Relaxed structures: VMo3

Films of VMo3 with (110) faces were cut to different thicknesses. Each has the bulk's composition, and bare surfaces. The in-plane lattice was held at the bulk's, and all atoms relaxed.

VMo3 (Fm-3m), relaxed in r2SCAN+SOC:
{"group": "Fm-3m", "cell": {"a": 6.213}, "sites": [["Mo", "4b", 0, 0, 0.5], ["Mo", "8c", 0.25, 0.25, 0.25], ["V", "4a", 0, 0, 0]]}

The (110) surface of VMo3 (Fm-3m), 4.4 Å film, relaxed in r2SCAN:
8
Lattice="4.3932 0 0 0 6.2129 0 0 0 15.1823" pbc="T T F"
Mo 2.197 0 6.585
Mo 0 1.531 6.581
Mo 0 4.682 6.581
V 2.197 3.106 6.664
V 0 0 8.518
Mo 2.197 1.575 8.601
Mo 0 3.106 8.597
Mo 2.197 4.638 8.601

The (110) surface of VMo3 (Fm-3m), 4.4 Å film, relaxed in PBEsol:
8
Lattice="4.3645 0 0 0 6.1724 0 0 0 15.1823" pbc="T T F"
Mo 2.182 0 6.584
Mo 0 1.528 6.593
Mo 0 4.644 6.593
V 2.182 3.086 6.669
V 0 0 8.513
Mo 2.182 1.558 8.59
Mo 0 3.086 8.598
Mo 2.182 4.614 8.59

The (110) surface of VMo3 (Fm-3m), 4.4 Å film, relaxed in r2SCAN+SOC:
8
Lattice="4.3936 0 0 0 6.2134 0 0 0 15.1823" pbc="T T F"
Mo 2.197 0 6.586
Mo 0 1.531 6.581
Mo 0 4.683 6.581
V 2.197 3.107 6.664
V 0 0 8.519
Mo 2.197 1.576 8.601
Mo 0 3.107 8.596
Mo 2.197 4.637 8.601

The (110) surface of VMo3 (Fm-3m), 6.5 Å film, relaxed in r2SCAN:
12
Lattice="4.3932 0 0 0 6.2129 0 0 0 17.3645" pbc="T T F"
Mo 0 1.553 6.54
Mo 0 4.66 6.54
Mo 2.197 0 6.57
V 2.197 3.106 6.575
V 0 0 8.682
Mo 2.197 1.557 8.682
Mo 0 3.106 8.682
Mo 2.197 4.656 8.682
Mo 2.197 0 10.795
Mo 0 1.553 10.825
V 2.197 3.106 10.79
Mo 0 4.66 10.825

The (110) surface of VMo3 (Fm-3m), 6.5 Å film, relaxed in PBEsol:
12
Lattice="4.3645 0 0 0 6.1724 0 0 0 17.3645" pbc="T T F"
Mo 2.182 0 6.583
Mo 0 1.542 6.558
V 2.182 3.086 6.588
Mo 0 4.631 6.558
V 0 0 8.682
Mo 2.182 1.547 8.682
Mo 0 3.086 8.682
Mo 2.182 4.625 8.682
Mo 2.182 0 10.781
Mo 0 1.542 10.807
V 2.182 3.086 10.776
Mo 0 4.631 10.807

The (110) surface of VMo3 (Fm-3m), 6.5 Å film, relaxed in r2SCAN+SOC:
12
Lattice="4.3936 0 0 0 6.2134 0 0 0 17.3645" pbc="T T F"
Mo 0 1.554 6.54
Mo 0 4.66 6.54
Mo 2.197 0 6.569
V 2.197 3.107 6.574
V 0 0 8.682
Mo 2.197 1.557 8.682
Mo 0 3.107 8.682
Mo 2.197 4.657 8.682
Mo 2.197 0 10.795
Mo 0 1.554 10.824
V 2.197 3.107 10.791
Mo 0 4.66 10.824

The (110) surface of VMo3 (Fm-3m), 8.7 Å film, relaxed in r2SCAN:
16
Lattice="4.3932 0 0 0 6.2129 0 0 0 19.5468" pbc="T T F"
Mo 0 1.563 6.54
Mo 0 4.65 6.54
Mo 2.197 0 6.556
V 2.197 3.106 6.594
V 0 0 8.652
Mo 2.197 1.556 8.673
Mo 0 3.106 8.679
Mo 2.197 4.657 8.673
Mo 2.197 0 10.867
Mo 0 1.55 10.874
V 2.197 3.106 10.895
Mo 0 4.663 10.874
V 0 0 12.953
Mo 2.197 1.543 13.007
Mo 0 3.106 12.991
Mo 2.197 4.67 13.007

The (110) surface of VMo3 (Fm-3m), 8.7 Å film, relaxed in PBEsol:
16
Lattice="4.3645 0 0 0 6.1724 0 0 0 19.5468" pbc="T T F"
Mo 2.182 0 6.581
Mo 0 1.552 6.561
V 2.182 3.086 6.617
Mo 0 4.621 6.561
V 0 0 8.659
Mo 2.182 1.547 8.681
Mo 0 3.086 8.689
Mo 2.182 4.625 8.681
Mo 2.182 0 10.857
Mo 0 1.539 10.865
V 2.182 3.086 10.888
Mo 0 4.633 10.865
V 0 0 12.93
Mo 2.182 1.534 12.986
Mo 0 3.086 12.966
Mo 2.182 4.638 12.986

The (110) surface of VMo3 (Fm-3m), 8.7 Å film, relaxed in r2SCAN+SOC:
16
Lattice="4.3936 0 0 0 6.2134 0 0 0 19.5468" pbc="T T F"
Mo 0 1.564 6.539
Mo 0 4.65 6.539
Mo 2.197 0 6.556
V 2.197 3.107 6.594
V 0 0 8.651
Mo 2.197 1.556 8.673
Mo 0 3.107 8.679
Mo 2.197 4.657 8.673
Mo 2.197 0 10.867
Mo 0 1.551 10.874
V 2.197 3.107 10.895
Mo 0 4.663 10.874
V 0 0 12.953
Mo 2.197 1.543 13.007
Mo 0 3.107 12.991
Mo 2.197 4.67 13.007
